Trigonal In5GaN3Sb3 from first principles

In5GaN3Sb3 was built from In5GaN3As3 (P3m1; itself made from InN by substitution) by replacing As by Sb.

Method
The geometry is from r2SCAN (VASP, 520 eV cutoff) under symmetry constraints. Values from PBEsol (VASP) follow a separate relaxation.

Computing times, on virtual CPUs of a shared Intel Xeon server
Method | k-points | One run
r2SCAN (VASP) | 11×11×2 | 3.9 min on 6 CPUs
PBEsol (VASP) | 11×11×2 | 4.1 min on 2 CPUs
SCAN (VASP) | 11×11×2 | 40 min on 2 CPUs
One run is the wall time to compute the 12-atom cell from scratch, at fixed geometry with those k-points, plus any analysis of its bands, orbitals and charges, which differs between methods.

An atom moved by 1.3 Å as the cell relaxed, so its bonds may not be those that it was built with. The cell's proportions changed by 41% as it relaxed. A machine-learned potential finds that this structure, once disturbed, distorts and gains at least 14 meV per atom. The density of states is a broadened average over interpolated bands, and can be 20% or more from the value at the Fermi level itself.

Structure
data_In5GaN3Sb3
_symmetry_space_group_name_H-M 'P3m1'
_symmetry_Int_Tables_number 156
_cell_length_a 3.323
_cell_length_b 3.323
_cell_length_c 26.068
_cell_angle_alpha 90
_cell_angle_beta 90
_cell_angle_gamma 120
loop_
_atom_site_label
_atom_site_fract_x
_atom_site_fract_y
_atom_site_fract_z
N1 0 0 0.2918
N2 0.3333 0.6667 0.3956
N3 0 0 0.6763
Ga1 0.3333 0.6667 0.6759
Sb1 0.6667 0.3333 0.1457
Sb2 0.6667 0.3333 0.5398
Sb3 0.3333 0.6667 0.9147
In1 0 0 0.0208
In2 0.3333 0.6667 0.2396
In3 0.6667 0.3333 0.3434
In4 0 0 0.4472
In5 0.6667 0.3333 0.8091

Properties
Formation energy (eV/atom): r2SCAN gives 0.122, PBEsol gives 0.117
Volume per atom (Å³): r2SCAN gives 20.77, PBEsol gives 19.94
Density of states within 0.4 eV of E_F (states/eV per atom): r2SCAN gives 0.25, PBEsol gives 0.28

It has no band gap in r2SCAN, and the states at the Fermi level are mainly Sb p, In s and In p.

Stability
At 0 K, the machine-learned potential PET-MAD-S 1.6 finds it unstable, with imaginary vibration at the zone centre (down to 32i cm⁻¹). In r2SCAN it is unstable against its elements.